Rb4K2Ni2O5 (P42/mnm)

The starting structure is that of Rb2K4Co2O5 (P42/mnm), with Co replaced by Ni, and the K on one of its sites replaced by Rb.

VASP relaxed the atoms and the lattice in PBE+U, with PBE PAW potentials (O, K_sv, Ni_pv, Rb_sv), a 520 eV cutoff, Gaussian smearing of 0.05 eV, U = 6.2 eV on Ni d and 3×3×2 k-points along the computed cell's own vectors. r2SCAN was run once at that geometry, with no U, from the same starting spins. The spins are collinear and spin–orbit coupling is left out, so no moment has an orbital part. An atom's moment is the part within a sphere round it, so the atoms' moments needn't add up to the cell's. In a test, such moments on V to Ni lay typically 0.2 to 0.4 μB from measured ordered moments. In a test, a search of spin orders like the one below ended with antiparallel spins for three in four known antiferromagnets, and with parallel ones for seven in eight ferromagnets.

Computing times, on virtual CPUs of a shared server
Method | k-points | Work | Runs | Total CPU time
PBE+U (VASP) | 3×3×2 | 1 cell of 26 atoms, relaxed | 7 | 4.8 h
r2SCAN (VASP) | 3×3×2 | 1 cell of 26 atoms, fixed geometry | 1 | 55 min
A total includes any relaxation, mostly from another method's geometry, and further runs for band edges, spin states, other properties or references, whose cells and meshes can differ.

The PBE+U formation energy is against the pure elements, each relaxed by the same method but with no U on Ni. It includes the fitted corrections of Wang et al. (2021) that the Materials Project uses: −0.687 eV for each O and −2.541 eV for each Ni. In a test on known compounds, such values lay typically 0.05 eV per atom from measured enthalpies, and over 0.18 in one case of ten. It doesn't show whether the crystal is stable against other compounds.

Property | Method and value
Net spin moment of the 26-atom cell | PBE+U gives 0.00 μB, r2SCAN gives 0.00 μB
Formation energy | PBE+U gives −1.243 eV/atom
Volume | PBE+U gives 21.86 Å³ per atom

In PBE+U the state given has antiparallel spins that cancel, and a gap at the computed k-points. Its spins started with sizes of 3 μB on Ni. The crystal was first relaxed from a start with parallel spins, and two other patterns of signs were then tried at that geometry. The lower lay 58 meV per atom of Ni below the first state, so it was relaxed in its turn and is the one given. The first had parallel spins, with a net moment of 8.00 μB for this cell. An order that wasn't tried may lie lower. The relaxation kept the symmetry of the atoms and their starting spins. Any distortions of under 0.02 Å were then averaged out.

The crystal is tetragonal (P42/mnm). Its 26-atom cell in JSON:
{"lattice_angstrom": [[6.7986, 0.0, 0.0], [0.0, 6.7986, 0.0], [0.0, 0.0, 12.2963]], "species": ["O", "O", "O", "O", "O", "O", "O", "O", "O", "O", "K", "K", "K", "K", "Ni", "Ni", "Ni", "Ni", "Rb", "Rb", "Rb", "Rb", "Rb", "Rb", "Rb", "Rb"], "fractional": [[0.0, 0.0, 0.5], [0.5, 0.5, 0.0], [0.2851, 0.2851, 0.3671], [0.7149, 0.7149, 0.3671], [0.2851, 0.2851, 0.6329], [0.7851, 0.2149, 0.8671], [0.2149, 0.7851, 0.8671], [0.2149, 0.7851, 0.1329], [0.7149, 0.7149, 0.6329], [0.7851, 0.2149, 0.1329], [0.0, 0.5, 0.25], [0.0, 0.5, 0.75], [0.5, 0.0, 0.25], [0.5, 0.0, 0.75], [0.6954, 0.3046, 0.0], [0.1954, 0.1954, 0.5], [0.8046, 0.8046, 0.5], [0.3046, 0.6954, 0.0], [0.5, 0.5, 0.7758], [0.0, 0.0, 0.2758], [0.0, 0.0, 0.7242], [0.5, 0.5, 0.2242], [0.8196, 0.8196, 0.0], [0.6804, 0.3196, 0.5], [0.3196, 0.6804, 0.5], [0.1804, 0.1804, 0.0]]}

Spin moments in μB, in the same order of atoms:
PBE+U: 0.00 0.00 0.11 −0.11 0.11 0.11 −0.11 −0.11 −0.11 0.11 0.00 0.00 0.00 0.00 1.60 1.60 −1.60 −1.60 0.00 0.00 0.00 0.00 0.00 0.00 0.00 0.00
r2SCAN: 0.00 0.00 0.18 −0.18 0.18 0.18 −0.18 −0.18 −0.18 0.18 0.00 0.00 0.00 0.00 1.37 1.37 −1.37 −1.37 0.00 0.00 0.00 0.00 0.00 0.00 0.00 0.00